Relaxed structures: MgCdSe2

Films of MgCdSe2 with (11-20) faces were cut to different thicknesses. Each has the bulk's composition, and bare surfaces. The in-plane lattice was held at the bulk's, and all atoms relaxed.

The (11-20) surface of MgCdSe2 (P3m1), 4.3 Å film, relaxed in PBE (GPAW):
8
Lattice="7.0011 0 0 0 7.4737 0 0 0 15.1575" pbc="T T F"
Se 4.541 6.264 6.26
Se 0.954 3.709 6.37
Cd 3.382 4.128 7.213
Mg 6.863 5.829 7.187
Cd 3.382 0.392 7.945
Mg 6.863 2.092 7.97
Se 0.954 7.445 8.787
Se 4.541 2.527 8.898

The (11-20) surface of MgCdSe2 (P3m1), 6.5 Å film, relaxed in PBE (GPAW):
12
Lattice="7.0011 0 0 0 7.4737 0 0 0 17.3149" pbc="T T F"
Se 4.448 6.397 6.304
Se 0.845 3.589 6.408
Cd 3.321 4.141 6.889
Mg 6.844 5.851 6.895
Mg 0.173 2.479 8.657
Se 4.517 2.534 8.657
Se 0.92 7.403 8.657
Cd 3.694 7.42 8.657
Cd 3.321 4.141 10.426
Mg 6.844 5.851 10.42
Se 0.845 3.589 10.907
Se 4.448 6.397 11.011

The (11-20) surface of MgCdSe2 (P3m1), 8.6 Å film, relaxed in PBE (GPAW):
16
Lattice="7.0011 0 0 0 7.4737 0 0 0 19.4724" pbc="T T F"
Se 4.441 6.35 6.249
Se 0.837 3.636 6.394
Cd 3.29 4.156 7.008
Mg 6.78 5.829 7.047
Cd 3.609 7.467 8.486
Mg 0.129 2.465 8.553
Se 4.498 2.524 8.712
Se 0.896 7.434 8.715
Se 0.896 3.697 10.758
Se 4.498 6.261 10.76
Mg 0.129 6.201 10.919
Cd 3.609 3.73 10.986
Mg 6.78 2.092 12.426
Cd 3.29 0.419 12.465
Se 0.837 7.373 13.078
Se 4.441 2.613 13.224
